Relaxed structures: Cd3Hg5S7Se

In Cd3Hg5S7Se, every Cd atom was replaced by Be, Mg or Pb. Each began in the structure of Cd3Hg5S7Se, and the atoms and the lattice relaxed within its symmetry.

Cd3Hg5S7Se (P3m1), relaxed in r2SCAN (VASP):
{"group": "P3m1", "cell": {"a": 4.207, "c": 27.481}, "sites": [["Cd", "1a", 0, 0, 0.6281], ["Cd", "1a", 0, 0, 0.8729], ["Cd", "1c", "2/3", "1/3", 0.7508], ["Hg", "1a", 0, 0, 0.245], ["Hg", "1b", "1/3", "2/3", 0.5051], ["Hg", "1b", "1/3", "2/3", 0.9964], ["Hg", "1c", "2/3", "1/3", 0.1205], ["Hg", "1c", "2/3", "1/3", 0.381], ["S", "1a", 0, 0, 0.7211], ["S", "1a", 0, 0, 0.9658], ["S", "1b", "1/3", "2/3", 0.0901], ["S", "1b", "1/3", "2/3", 0.5988], ["S", "1c", "2/3", "1/3", 0.2145], ["S", "1c", "2/3", "1/3", 0.4738], ["S", "1c", "2/3", "1/3", 0.8436], ["Se", "1a", 0, 0, 0.3428]]}

Cd3Hg5S7Se (P3m1), relaxed in PBEsol (VASP):
{"group": "P3m1", "cell": {"a": 4.172, "c": 27.253}, "sites": [["Cd", "1a", 0, 0, 0.6282], ["Cd", "1a", 0, 0, 0.8729], ["Cd", "1c", "2/3", "1/3", 0.7508], ["Hg", "1a", 0, 0, 0.245], ["Hg", "1b", "1/3", "2/3", 0.5052], ["Hg", "1b", "1/3", "2/3", 0.9963], ["Hg", "1c", "2/3", "1/3", 0.1205], ["Hg", "1c", "2/3", "1/3", 0.3811], ["S", "1a", 0, 0, 0.7211], ["S", "1a", 0, 0, 0.9658], ["S", "1b", "1/3", "2/3", 0.09], ["S", "1b", "1/3", "2/3", 0.5988], ["S", "1c", "2/3", "1/3", 0.2144], ["S", "1c", "2/3", "1/3", 0.4739], ["S", "1c", "2/3", "1/3", 0.8436], ["Se", "1a", 0, 0, 0.3428]]}

Cd3Hg5S7Se (P3m1), relaxed in SG4 (VASP):
{"group": "P3m1", "cell": {"a": 4.172, "c": 27.239}, "sites": [["Cd", "1a", 0, 0, 0.6282], ["Cd", "1a", 0, 0, 0.8729], ["Cd", "1c", "2/3", "1/3", 0.7508], ["Hg", "1a", 0, 0, 0.2449], ["Hg", "1b", "1/3", "2/3", 0.5051], ["Hg", "1b", "1/3", "2/3", 0.9963], ["Hg", "1c", "2/3", "1/3", 0.1205], ["Hg", "1c", "2/3", "1/3", 0.3811], ["S", "1a", 0, 0, 0.7212], ["S", "1a", 0, 0, 0.9659], ["S", "1b", "1/3", "2/3", 0.0901], ["S", "1b", "1/3", "2/3", 0.5987], ["S", "1c", "2/3", "1/3", 0.2144], ["S", "1c", "2/3", "1/3", 0.4739], ["S", "1c", "2/3", "1/3", 0.8437], ["Se", "1a", 0, 0, 0.3427]]}

Cd3Hg5S7Se (P3m1), relaxed in LDA (SIESTA):
{"group": "P3m1", "cell": {"a": 4.113, "c": 26.662}, "sites": [["Cd", "1a", 0, 0, 0.6282], ["Cd", "1a", 0, 0, 0.8733], ["Cd", "1c", "2/3", "1/3", 0.7506], ["Hg", "1a", 0, 0, 0.244], ["Hg", "1b", "1/3", "2/3", 0.505], ["Hg", "1b", "1/3", "2/3", 0.9957], ["Hg", "1c", "2/3", "1/3", 0.1202], ["Hg", "1c", "2/3", "1/3", 0.3805], ["S", "1a", 0, 0, 0.7216], ["S", "1a", 0, 0, 0.9668], ["S", "1b", "1/3", "2/3", 0.0903], ["S", "1b", "1/3", "2/3", 0.5992], ["S", "1c", "2/3", "1/3", 0.2147], ["S", "1c", "2/3", "1/3", 0.4738], ["S", "1c", "2/3", "1/3", 0.8442], ["Se", "1a", 0, 0, 0.3425]]}

Be3Hg5S7Se (P3m1), relaxed in PBEsol (VASP):
{"group": "P3m1", "cell": {"a": 3.85, "c": 26.545}, "sites": [["Be", "1a", 0, 0, 0.6509], ["Be", "1a", 0, 0, 0.8533], ["Be", "1c", "2/3", "1/3", 0.7528], ["Hg", "1a", 0, 0, 0.249], ["Hg", "1b", "1/3", "2/3", 0.5354], ["Hg", "1b", "1/3", "2/3", 0.9742], ["Hg", "1c", "2/3", "1/3", 0.1116], ["Hg", "1c", "2/3", "1/3", 0.3981], ["S", "1a", 0, 0, 0.7287], ["S", "1a", 0, 0, 0.9301], ["S", "1b", "1/3", "2/3", 0.0667], ["S", "1b", "1/3", "2/3", 0.6288], ["S", "1c", "2/3", "1/3", 0.2042], ["S", "1c", "2/3", "1/3", 0.4901], ["S", "1c", "2/3", "1/3", 0.8307], ["Se", "1a", 0, 0, 0.346]]}

Be3Hg5S7Se (P3m1), relaxed in SG4 (VASP):
{"group": "P3m1", "cell": {"a": 3.835, "c": 26.568}, "sites": [["Be", "1a", 0, 0, 0.6513], ["Be", "1a", 0, 0, 0.8528], ["Be", "1c", "2/3", "1/3", 0.7527], ["Hg", "1a", 0, 0, 0.2492], ["Hg", "1b", "1/3", "2/3", 0.5362], ["Hg", "1b", "1/3", "2/3", 0.9739], ["Hg", "1c", "2/3", "1/3", 0.1116], ["Hg", "1c", "2/3", "1/3", 0.3987], ["S", "1a", 0, 0, 0.7288], ["S", "1a", 0, 0, 0.9294], ["S", "1b", "1/3", "2/3", 0.0661], ["S", "1b", "1/3", "2/3", 0.6293], ["S", "1c", "2/3", "1/3", 0.2039], ["S", "1c", "2/3", "1/3", 0.4904], ["S", "1c", "2/3", "1/3", 0.8303], ["Se", "1a", 0, 0, 0.346]]}

Mg3Hg5S7Se (P3m1), relaxed in r2SCAN (VASP):
{"group": "P3m1", "cell": {"a": 4.149, "c": 27.053}, "sites": [["Hg", "1a", 0, 0, 0.2456], ["Hg", "1b", "1/3", "2/3", 0.5128], ["Hg", "1b", "1/3", "2/3", 0.9896], ["Hg", "1c", "2/3", "1/3", 0.1174], ["Hg", "1c", "2/3", "1/3", 0.3849], ["Mg", "1a", 0, 0, 0.6332], ["Mg", "1a", 0, 0, 0.8662], ["Mg", "1c", "2/3", "1/3", 0.7508], ["S", "1a", 0, 0, 0.724], ["S", "1a", 0, 0, 0.9567], ["S", "1b", "1/3", "2/3", 0.0843], ["S", "1b", "1/3", "2/3", 0.6081], ["S", "1c", "2/3", "1/3", 0.2123], ["S", "1c", "2/3", "1/3", 0.4791], ["S", "1c", "2/3", "1/3", 0.841], ["Se", "1a", 0, 0, 0.3444]]}

Mg3Hg5S7Se (P3m1), relaxed in PBEsol (VASP):
{"group": "P3m1", "cell": {"a": 4.134, "c": 26.818}, "sites": [["Hg", "1a", 0, 0, 0.2448], ["Hg", "1b", "1/3", "2/3", 0.5118], ["Hg", "1b", "1/3", "2/3", 0.9901], ["Hg", "1c", "2/3", "1/3", 0.1173], ["Hg", "1c", "2/3", "1/3", 0.3843], ["Mg", "1a", 0, 0, 0.6325], ["Mg", "1a", 0, 0, 0.867], ["Mg", "1c", "2/3", "1/3", 0.7508], ["S", "1a", 0, 0, 0.724], ["S", "1a", 0, 0, 0.9584], ["S", "1b", "1/3", "2/3", 0.0852], ["S", "1b", "1/3", "2/3", 0.6072], ["S", "1c", "2/3", "1/3", 0.2127], ["S", "1c", "2/3", "1/3", 0.4786], ["S", "1c", "2/3", "1/3", 0.8417], ["Se", "1a", 0, 0, 0.3442]]}

Mg3Hg5S7Se (P3m1), relaxed in SG4 (VASP):
{"group": "P3m1", "cell": {"a": 4.131, "c": 26.779}, "sites": [["Hg", "1a", 0, 0, 0.2447], ["Hg", "1b", "1/3", "2/3", 0.5121], ["Hg", "1b", "1/3", "2/3", 0.9897], ["Hg", "1c", "2/3", "1/3", 0.1171], ["Hg", "1c", "2/3", "1/3", 0.3846], ["Mg", "1a", 0, 0, 0.6328], ["Mg", "1a", 0, 0, 0.8666], ["Mg", "1c", "2/3", "1/3", 0.7508], ["S", "1a", 0, 0, 0.7242], ["S", "1a", 0, 0, 0.958], ["S", "1b", "1/3", "2/3", 0.0849], ["S", "1b", "1/3", "2/3", 0.6075], ["S", "1c", "2/3", "1/3", 0.2126], ["S", "1c", "2/3", "1/3", 0.4789], ["S", "1c", "2/3", "1/3", 0.8416], ["Se", "1a", 0, 0, 0.3442]]}

Pb3Hg5S7Se (P3m1), unstable to distortion according to a learned potential, relaxed in PBEsol (VASP):
{"group": "P3m1", "cell": {"a": 4.222, "c": 29.976}, "sites": [["Hg", "1a", 0, 0, 0.2454], ["Hg", "1b", "1/3", "2/3", 0.0223], ["Hg", "1b", "1/3", "2/3", 0.4782], ["Hg", "1c", "2/3", "1/3", 0.1336], ["Hg", "1c", "2/3", "1/3", 0.3677], ["Pb", "1a", 0, 0, 0.6091], ["Pb", "1a", 0, 0, 0.8967], ["Pb", "1c", "2/3", "1/3", 0.7533], ["S", "1a", 0, 0, 0.7092], ["S", "1a", 0, 0, 0.9971], ["S", "1b", "1/3", "2/3", 0.1091], ["S", "1b", "1/3", "2/3", 0.5658], ["S", "1c", "2/3", "1/3", 0.2207], ["S", "1c", "2/3", "1/3", 0.4541], ["S", "1c", "2/3", "1/3", 0.8522], ["Se", "1a", 0, 0, 0.336]]}

Pb3Hg5S7Se (P3m1), unstable to distortion according to a learned potential, relaxed in SG4 (VASP):
{"group": "P3m1", "cell": {"a": 4.22, "c": 29.988}, "sites": [["Hg", "1a", 0, 0, 0.2454], ["Hg", "1b", "1/3", "2/3", 0.0225], ["Hg", "1b", "1/3", "2/3", 0.478], ["Hg", "1c", "2/3", "1/3", 0.1337], ["Hg", "1c", "2/3", "1/3", 0.3676], ["Pb", "1a", 0, 0, 0.609], ["Pb", "1a", 0, 0, 0.8967], ["Pb", "1c", "2/3", "1/3", 0.7532], ["S", "1a", 0, 0, 0.7091], ["S", "1a", 0, 0, 0.9973], ["S", "1b", "1/3", "2/3", 0.1093], ["S", "1b", "1/3", "2/3", 0.5656], ["S", "1c", "2/3", "1/3", 0.2208], ["S", "1c", "2/3", "1/3", 0.454], ["S", "1c", "2/3", "1/3", 0.8523], ["Se", "1a", 0, 0, 0.336]]}

Pb3Hg5S7Se (P3m1), unstable to distortion according to a learned potential, relaxed in LDA (SIESTA):
{"group": "P3m1", "cell": {"a": 4.179, "c": 29.317}, "sites": [["Hg", "1a", 0, 0, 0.2432], ["Hg", "1b", "1/3", "2/3", 0.024], ["Hg", "1b", "1/3", "2/3", 0.4752], ["Hg", "1c", "2/3", "1/3", 0.134], ["Hg", "1c", "2/3", "1/3", 0.3647], ["Pb", "1a", 0, 0, 0.6082], ["Pb", "1a", 0, 0, 0.901], ["Pb", "1c", "2/3", "1/3", 0.7549], ["S", "1a", 0, 0, 0.0017], ["S", "1a", 0, 0, 0.7086], ["S", "1b", "1/3", "2/3", 0.1112], ["S", "1b", "1/3", "2/3", 0.5626], ["S", "1c", "2/3", "1/3", 0.2212], ["S", "1c", "2/3", "1/3", 0.4512], ["S", "1c", "2/3", "1/3", 0.8544], ["Se", "1a", 0, 0, 0.3344]]}

Mg3Hg5S7Se (P3m1), held on the lattice of Cd3Hg5S7Se, relaxed in r2SCAN (VASP):
{"group": "P3m1", "cell": {"a": 4.207, "c": 27.481}, "sites": [["Hg", "1a", 0, 0, 0.2456], ["Hg", "1b", "1/3", "2/3", 0.5121], ["Hg", "1b", "1/3", "2/3", 0.9902], ["Hg", "1c", "2/3", "1/3", 0.1177], ["Hg", "1c", "2/3", "1/3", 0.3844], ["Mg", "1a", 0, 0, 0.633], ["Mg", "1a", 0, 0, 0.8669], ["Mg", "1c", "2/3", "1/3", 0.7509], ["S", "1a", 0, 0, 0.7236], ["S", "1a", 0, 0, 0.9573], ["S", "1b", "1/3", "2/3", 0.0849], ["S", "1b", "1/3", "2/3", 0.6072], ["S", "1c", "2/3", "1/3", 0.2126], ["S", "1c", "2/3", "1/3", 0.4786], ["S", "1c", "2/3", "1/3", 0.8409], ["Se", "1a", 0, 0, 0.3445]]}

Mg3Hg5S7Se (P3m1), held on the lattice of Cd3Hg5S7Se, relaxed in PBEsol (VASP):
{"group": "P3m1", "cell": {"a": 4.172, "c": 27.253}, "sites": [["Hg", "1a", 0, 0, 0.2451], ["Hg", "1b", "1/3", "2/3", 0.5112], ["Hg", "1b", "1/3", "2/3", 0.991], ["Hg", "1c", "2/3", "1/3", 0.1178], ["Hg", "1c", "2/3", "1/3", 0.3841], ["Mg", "1a", 0, 0, 0.6322], ["Mg", "1a", 0, 0, 0.8678], ["Mg", "1c", "2/3", "1/3", 0.751], ["S", "1a", 0, 0, 0.7234], ["S", "1a", 0, 0, 0.9589], ["S", "1b", "1/3", "2/3", 0.0856], ["S", "1b", "1/3", "2/3", 0.606], ["S", "1c", "2/3", "1/3", 0.2128], ["S", "1c", "2/3", "1/3", 0.4779], ["S", "1c", "2/3", "1/3", 0.8415], ["Se", "1a", 0, 0, 0.3441]]}

Mg3Hg5S7Se (P3m1), held on the lattice of Cd3Hg5S7Se, relaxed in SG4 (VASP):
{"group": "P3m1", "cell": {"a": 4.171, "c": 27.239}, "sites": [["Hg", "1a", 0, 0, 0.245], ["Hg", "1b", "1/3", "2/3", 0.5115], ["Hg", "1b", "1/3", "2/3", 0.9906], ["Hg", "1c", "2/3", "1/3", 0.1176], ["Hg", "1c", "2/3", "1/3", 0.3843], ["Mg", "1a", 0, 0, 0.6325], ["Mg", "1a", 0, 0, 0.8675], ["Mg", "1c", "2/3", "1/3", 0.751], ["S", "1a", 0, 0, 0.7236], ["S", "1a", 0, 0, 0.9586], ["S", "1b", "1/3", "2/3", 0.0853], ["S", "1b", "1/3", "2/3", 0.6064], ["S", "1c", "2/3", "1/3", 0.2127], ["S", "1c", "2/3", "1/3", 0.4781], ["S", "1c", "2/3", "1/3", 0.8415], ["Se", "1a", 0, 0, 0.3442]]}
